Relaxed structures: Cu3NbSe3Te

In Cu3NbSe3Te, every Nb atom was replaced by V or Ta. Each began in the structure of Cu3NbSe3Te, and the atoms and the lattice relaxed within its symmetry.

Cu3NbSe3Te (R3m), relaxed in r2SCAN (our DFT code):
{"group": "R3m", "cell": {"a": 8.189, "c": 9.767}, "sites": [["Cu", "9b", 0.0032, 0.5016, 0.6671], ["Nb", "3a", 0, 0, 0.1679], ["Se", "9b", 0.1711, 0.3421, 0.7503], ["Te", "3a", 0, 0, 0.4393]]}

Cu3NbSe3Te (R3m), relaxed in AM05+U (VASP):
{"group": "R3m", "cell": {"a": 8.191, "c": 9.722}, "sites": [["Cu", "9b", 0.0036, 0.5018, 0.6672], ["Nb", "3a", 0, 0, 0.1681], ["Se", "9b", 0.1722, 0.3444, 0.7504], ["Te", "3a", 0, 0, 0.4386]]}

Cu3NbSe3Te (R3m), relaxed in OFR2 (VASP):
{"group": "R3m", "cell": {"a": 8.099, "c": 9.659}, "sites": [["Cu", "9b", 0.0026, 0.5013, 0.6672], ["Nb", "3a", 0, 0, 0.1678], ["Se", "9b", 0.1693, 0.3387, 0.7493], ["Te", "3a", 0, 0, 0.4418]]}

Cu3NbSe3Te (R3m), relaxed in vdW-DF-C09 (SIESTA):
{"group": "R3m", "cell": {"a": 8.042, "c": 9.673}, "sites": [["Cu", "9b", 0.0045, 0.5022, 0.6663], ["Nb", "3a", 0, 0, 0.1686], ["Se", "9b", 0.001, 0.5005, 0.4153], ["Te", "3a", 0, 0, 0.4457]]}

Cu3VSe3Te (R3m), relaxed in PBEsol (our DFT code):
{"group": "R3m", "cell": {"a": 7.987, "c": 9.447}, "sites": [["Cu", "9b", 0.0037, 0.5019, 0.6674], ["Se", "9b", 0.1737, 0.3473, 0.7504], ["Te", "3a", 0, 0, 0.4386], ["V", "3a", 0, 0, 0.1673]]}

Cu3VSe3Te (R3m), relaxed in AM05+U (VASP):
{"group": "R3m", "cell": {"a": 8.117, "c": 9.566}, "sites": [["Cu", "9b", 0.0039, 0.502, 0.6674], ["Se", "9b", 0.1772, 0.3543, 0.7521], ["Te", "3a", 0, 0, 0.4334], ["V", "3a", 0, 0, 0.1674]]}

Cu3VSe3Te (R3m), relaxed in OFR2 (VASP):
{"group": "R3m", "cell": {"a": 8.008, "c": 9.494}, "sites": [["Cu", "9b", 0.003, 0.5015, 0.6673], ["Se", "9b", 0.174, 0.348, 0.7509], ["Te", "3a", 0, 0, 0.4373], ["V", "3a", 0, 0, 0.1673]]}

Cu3VSe3Te (R3m), relaxed in vdW-DF-C09 (SIESTA):
{"group": "R3m", "cell": {"a": 7.958, "c": 9.501}, "sites": [["Cu", "9b", 0.0039, 0.502, 0.6666], ["Se", "9b", 0.1705, 0.341, 0.7497], ["Te", "3a", 0, 0, 0.4423], ["V", "3a", 0, 0, 0.1678]]}

Cu3TaSe3Te (R3m), relaxed in r2SCAN (our DFT code):
{"group": "R3m", "cell": {"a": 8.194, "c": 9.771}, "sites": [["Cu", "9b", 0.0025, 0.5012, 0.6671], ["Se", "9b", 0.1715, 0.3431, 0.7503], ["Ta", "3a", 0, 0, 0.1679], ["Te", "3a", 0, 0, 0.4392]]}

Cu3TaSe3Te (R3m), relaxed in AM05+U (VASP):
{"group": "R3m", "cell": {"a": 8.202, "c": 9.73}, "sites": [["Cu", "9b", 0.0029, 0.5014, 0.6673], ["Se", "9b", 0.173, 0.3459, 0.7504], ["Ta", "3a", 0, 0, 0.1679], ["Te", "3a", 0, 0, 0.4381]]}

Cu3TaSe3Te (R3m), relaxed in OFR2 (VASP):
{"group": "R3m", "cell": {"a": 8.104, "c": 9.668}, "sites": [["Cu", "9b", 0.0021, 0.501, 0.6672], ["Se", "9b", 0.1696, 0.3392, 0.7493], ["Ta", "3a", 0, 0, 0.1679], ["Te", "3a", 0, 0, 0.4419]]}

Cu3TaSe3Te (R3m), relaxed in vdW-DF-C09 (SIESTA):
{"group": "R3m", "cell": {"a": 8.043, "c": 9.668}, "sites": [["Cu", "9b", 0.0035, 0.5018, 0.6663], ["Se", "9b", 0.0003, 0.5002, 0.4152], ["Ta", "3a", 0, 0, 0.1686], ["Te", "3a", 0, 0, 0.4461]]}

Cu3VSe3Te (R3m), held on the lattice of Cu3NbSe3Te, relaxed in r2SCAN (our DFT code):
{"group": "R3m", "cell": {"a": 8.19, "c": 9.764}, "sites": [["Cu", "9b", 0.0044, 0.5022, 0.667], ["Se", "9b", 0.1777, 0.3554, 0.7537], ["Te", "3a", 0, 0, 0.4298], ["V", "3a", 0, 0, 0.1673]]}

Cu3VSe3Te (R3m), held on the lattice of Cu3NbSe3Te, relaxed in PBEsol (our DFT code):
{"group": "R3m", "cell": {"a": 8.079, "c": 9.607}, "sites": [["Cu", "9b", 0.0044, 0.5022, 0.6672], ["Se", "9b", 0.1756, 0.3512, 0.7521], ["Te", "3a", 0, 0, 0.4339], ["V", "3a", 0, 0, 0.1673]]}

Cu3VSe3Te (R3m), held on the lattice of Cu3NbSe3Te, relaxed in AM05+U (VASP):
{"group": "R3m", "cell": {"a": 8.191, "c": 9.724}, "sites": [["Cu", "9b", 0.0046, 0.5023, 0.6671], ["Se", "9b", 0.1786, 0.3572, 0.7538], ["Te", "3a", 0, 0, 0.429], ["V", "3a", 0, 0, 0.1674]]}

Cu3VSe3Te (R3m), held on the lattice of Cu3NbSe3Te, relaxed in OFR2 (VASP):
{"group": "R3m", "cell": {"a": 8.099, "c": 9.659}, "sites": [["Cu", "9b", 0.0035, 0.5018, 0.6671], ["Se", "9b", 0.1759, 0.3518, 0.7526], ["Te", "3a", 0, 0, 0.4326], ["V", "3a", 0, 0, 0.1673]]}

Cu3VSe3Te (R3m), held on the lattice of Cu3NbSe3Te, relaxed in vdW-DF-C09 (SIESTA):
{"group": "R3m", "cell": {"a": 8.041, "c": 9.674}, "sites": [["Cu", "9b", 0.0046, 0.5023, 0.6663], ["Se", "9b", 0.1724, 0.3448, 0.7517], ["Te", "3a", 0, 0, 0.4371], ["V", "3a", 0, 0, 0.168]]}
